Crystal record: Sr4Ag2N (I4/mmm)

Sr4Ag2N was built from Sr4Au2N (I4/mmm) by replacing Au by Ag.

Method
The geometry is from r2SCAN (our DFT code, 500 eV cutoff) under symmetry constraints. Values from PBEsol (our DFT code) follow a separate relaxation.

Computing times, on virtual CPUs of a shared AMD EPYC server
Method | k-points | One run
r2SCAN (our DFT code) | 7×7×7 | 48 s on 1 CPU
PBEsol (our DFT code) | 7×7×7 | 28 s on 1 CPU
mTASK (VASP) | 7×7×7 | not given
r2SCAN+SOC (our DFT code) | 7×7×7 | 56 s on 2 CPUs
HISS (our DFT code) | 6×6×6 | 42 s on 6 CPUs
HSE06 (our DFT code) | 6×6×6 | 43 s on 6 CPUs
One run is the wall time to compute the 7-atom cell from scratch, at fixed geometry with those k-points, plus any analysis of its bands, orbitals and charges, which differs between methods.

The resistivity is only the part that phonons cause in a perfect, ordered crystal, by the Boltzmann equation with harmonic phonons and no thermal expansion. In tests, half of 74 compounds measured 1.1 to 2 times r2SCAN's value, or 1.2 to 2.1 times PBEsol's, in part from their defects. A quarter measured more, carbides often several times as much, and a few about a third less than was computed. The mean over directions is the inverse of the mean conductivity, and is near a polycrystal's value.

Structure
The crystal is tetragonal (I4/mmm). Its primitive cell in extended XYZ format, in Å:
7
Lattice="0 -5.1671 0 -5.1671 0 0 2.5835 -2.5835 -8.066" pbc="T T T"
N 0 0 0
Sr 0 -2.584 0
Sr -2.584 0 0
Sr -2.584 -2.584 -5.432
Sr 0 -5.167 -2.634
Ag -2.584 -2.584 -2.199
Ag 0 -5.167 -5.867

Properties
Property | Method and value
Formation energy (eV/atom) | r2SCAN gives −0.381, PBEsol gives −0.338
Volume per atom (Å³) | r2SCAN gives 30.76, PBEsol gives 29.69
Resistivity from phonons at 300 K (mean over directions), in μΩ cm | r2SCAN gives 31.4, PBEsol gives 31.9
Bulk modulus (GPa) | PBEsol gives 34

It has no band gap in r2SCAN, and the states at the Fermi level are mainly Sr s and Sr d. It has none in HISS or HSE06 either.

Stability
At 0 K, r2SCAN finds no imaginary vibration in a supercell of 56 atoms.